Relaxed structures: TaSTe

One point defect at a time was put into TaSTe: S vacancy; Ta vacancy; Ta interstitial. The perfect cell has 24 atoms. Its lattice was held, and the atoms relaxed.

TaSTe (I-4m2), relaxed in r2SCAN:
{"group": "I-4m2", "cell": {"a": 7.491, "c": 10.594}, "sites": [["S", "8i", 0, 0.2519, 0.8738], ["Ta", "8i", 0, 0.1982, 0.0988], ["Te", "8i", 0, 0.2575, 0.371]]}

TaSTe (I-4m2), relaxed in PBE:
{"group": "I-4m2", "cell": {"a": 7.521, "c": 10.636}, "sites": [["S", "8i", 0, 0.2522, 0.8737], ["Ta", "8i", 0, 0.1982, 0.0988], ["Te", "8i", 0, 0.258, 0.3708]]}

A neutral S vacancy in TaSTe (I-4m2), 24-atom cell, relaxed in r2SCAN:
23
Lattice="0 -5.2972 -5.2972 0 -5.2972 5.2972 -10.5944 0 0" pbc="T T T"
Ta -9.556 -4.248 -4.211
S -1.339 -4.001 -3.906
S -4.01 -3.924 -1.373
Te -1.38 -6.711 -1.287
S -6.611 -6.538 -1.348
Te -9.261 -3.961 -1.337
S -1.339 -1.391 -1.296
Ta -6.397 -4.163 -1.134
Ta -4.2 -6.314 -1.03
Ta -9.556 -1.086 -1.049
Ta -6.208 -6.337 1.04
Ta -4.2 -4.267 1.017
Ta -1.139 -1.089 1.089
S -6.611 -3.95 1.24
Te -6.626 -9.18 1.295
S -9.303 -1.345 1.345
Te -4.013 -1.343 1.343
Te -9.157 -6.665 1.368
Te -1.38 -4.01 1.414
Te -6.626 -6.592 3.883
Te -3.916 -3.905 3.905
S -9.283 -3.991 3.991
Ta -1.061 -4.3 4.3

A neutral S vacancy in TaSTe (I-4m2), 24-atom cell, relaxed in PBE:
23
Lattice="0 -5.318 -5.318 0 -5.318 5.318 -10.6361 0 0" pbc="T T T"
Ta -9.59 -4.27 -4.238
S -1.345 -4.012 -3.931
Te -9.283 -3.968 -1.35
S -4.016 -3.945 -1.373
Te -1.39 -6.732 -1.301
S -6.642 -6.581 -1.349
S -1.345 -1.387 -1.306
Ta -6.407 -4.197 -1.121
Ta -4.228 -6.343 -1.04
Ta -9.59 -1.08 -1.048
Ta -6.25 -6.364 1.046
Ta -4.228 -4.278 1.025
Ta -1.131 -1.09 1.09
Te -6.654 -9.22 1.315
S -6.642 -3.969 1.263
Te -4.024 -1.347 1.347
Te -9.198 -6.693 1.375
Te -1.39 -4.017 1.414
S -9.337 -1.354 1.354
Te -6.654 -6.633 3.902
Te -3.934 -3.919 3.919
S -9.316 -3.996 3.996
Ta -1.064 -4.305 4.305

A neutral Ta vacancy in TaSTe (I-4m2), 24-atom cell, relaxed in r2SCAN:
23
Lattice="0 -5.2972 -5.2972 0 -5.2972 5.2972 -10.5944 0 0" pbc="T T T"
Te -3.919 -6.563 -3.904
Te -6.854 -3.912 -3.4
Te -8.993 -3.908 -1.584
Te -1.43 -6.735 -1.466
Te -3.938 -9.328 -1.244
S -4.016 -4.188 -1.191
S -6.596 -6.77 -1.031
Ta -4.323 -6.526 -0.9
Ta -9.53 -9.55 0.921
Ta -0.997 -1.182 0.919
Ta -4.229 -3.961 1.128
S -1.299 -9.361 1.223
Te -9.421 -6.593 1.18
S -9.223 -1.344 1.199
Te -1.319 -4.024 1.26
S -4.161 -6.484 1.444
Ta -6.752 -6.265 1.382
S -6.577 -3.927 1.378
S -1.233 -6.701 3.845
S -9.298 -3.872 3.848
Te -6.57 -6.354 4.111
Ta -9.394 -6.278 4.074
Ta -1.06 -4.3 4.108

A neutral Ta vacancy in TaSTe (I-4m2), 24-atom cell, relaxed in PBE:
23
Lattice="0 -5.318 -5.318 0 -5.318 5.318 -10.6361 0 0" pbc="T T T"
Te -3.886 -6.647 -3.884
Te -6.864 -3.899 -3.417
Te -9.034 -3.9 -1.604
Te -1.473 -6.775 -1.505
Te -3.956 -9.374 -1.211
S -4.051 -4.213 -1.185
S -6.667 -6.765 -1.034
Ta -4.388 -6.556 -0.875
Ta -9.547 -9.572 0.907
Ta -0.962 -1.178 0.903
Ta -4.29 -4.068 1.145
S -1.288 -9.397 1.216
Te -9.472 -6.603 1.17
S -9.223 -1.335 1.185
Te -1.331 -4.04 1.254
Ta -6.778 -6.266 1.396
S -6.624 -3.909 1.409
S -4.188 -6.542 1.488
S -1.214 -6.732 3.846
S -9.334 -3.865 3.842
Te -6.574 -6.377 4.147
Ta -9.403 -6.29 4.065
Ta -1.061 -4.323 4.109

A neutral Ta interstitial in TaSTe (I-4m2), 24-atom cell, relaxed in r2SCAN:
25
Lattice="0 -5.2972 -5.2972 0 -5.2972 5.2972 -10.5944 0 0" pbc="T T T"
Ta -9.674 -4.187 -4.187
Ta -1.239 -6.222 -4.134
Ta -3.636 -4.059 -4.059
Te -6.615 -3.993 -3.993
S -1.324 -3.772 -3.772
S -3.927 -3.961 -1.494
S -6.568 -6.586 -1.289
Te -1.267 -6.578 -1.281
Te -9.203 -3.969 -1.348
Te -6.648 -1.301 -1.301
S -1.357 -1.279 -1.279
Ta -4.098 -6.377 -1.08
Ta -6.321 -4.156 -1.132
Ta -9.56 -1.116 -1.116
Ta -1.239 -9.431 -0.925
Ta -4.192 -4.398 0.899
Ta -6.321 -6.429 1.141
S -6.603 -4.049 1.249
S -3.927 -6.791 1.336
Te -9.203 -6.645 1.328
Te -4.031 -1.439 1.297
S -9.378 -1.31 1.271
Te -1.398 -3.87 1.427
Te -4.031 -4.001 3.858
S -9.378 -4.026 3.987

A neutral Ta interstitial in TaSTe (I-4m2), 24-atom cell, relaxed in PBE:
25
Lattice="0 -5.318 -5.318 0 -5.318 5.318 -10.6361 0 0" pbc="T T T"
Ta -9.708 -4.196 -4.196
Ta -1.242 -6.244 -4.146
Ta -3.674 -4.065 -4.065
Te -6.647 -4.022 -4.022
S -1.336 -3.785 -3.785
S -3.924 -3.979 -1.496
Te -9.228 -3.969 -1.35
S -6.6 -6.625 -1.307
Te -1.264 -6.602 -1.284
Te -6.696 -1.322 -1.322
S -1.386 -1.278 -1.278
Ta -6.334 -4.197 -1.152
Ta -4.122 -6.412 -1.094
Ta -9.63 -1.092 -1.092
Ta -1.242 -9.464 -0.926
Ta -4.188 -4.416 0.902
Ta -6.334 -6.47 1.121
S -6.607 -4.073 1.245
S -3.924 -6.814 1.339
Te -9.228 -6.668 1.349
Te -4.052 -1.454 1.296
S -9.419 -1.308 1.295
Te -1.395 -3.876 1.442
Te -4.052 -4.022 3.864
S -9.419 -4.023 4.01
